Relaxed structures: Co2NiIn

Biaxial strain was applied to Co2NiIn in the (001) plane. Positive strain is tensile. The atoms and the rest of the lattice relaxed, so that the only stress is the imposed one.

Co2NiIn (I4/mmm), -1.2% biaxial strain in the (001) plane, spin-polarized, relaxed in PBE (GPAW):
{"group": "I4/mmm", "cell": {"a": 3.658, "c": 7.82}, "sites": [["Co", "4d", 0, 0.5, 0.25], ["In", "2a", 0, 0, 0], ["Ni", "2b", 0, 0, 0.5]]}

Co2NiIn (I4/mmm), +1.2% biaxial strain in the (001) plane, spin-polarized, relaxed in PBE (GPAW):
{"group": "I4/mmm", "cell": {"a": 3.747, "c": 7.558}, "sites": [["Co", "4d", 0, 0.5, 0.25], ["In", "2a", 0, 0, 0], ["Ni", "2b", 0, 0, 0.5]]}

Co2NiIn (I4/mmm), +2.4% biaxial strain in the (001) plane, spin-polarized, relaxed in PBE (GPAW):
{"group": "I4/mmm", "cell": {"a": 3.792, "c": 7.415}, "sites": [["Co", "4d", 0, 0.5, 0.25], ["In", "2a", 0, 0, 0], ["Ni", "2b", 0, 0, 0.5]]}

Co2NiIn (I4/mmm), +2.4% biaxial strain in the (001) plane, other dimensions held, spin-polarized, relaxed in PBE (GPAW):
{"group": "I4/mmm", "cell": {"a": 3.792, "c": 7.693}, "sites": [["Co", "4d", 0, 0.5, 0.25], ["In", "2a", 0, 0, 0], ["Ni", "2b", 0, 0, 0.5]]}
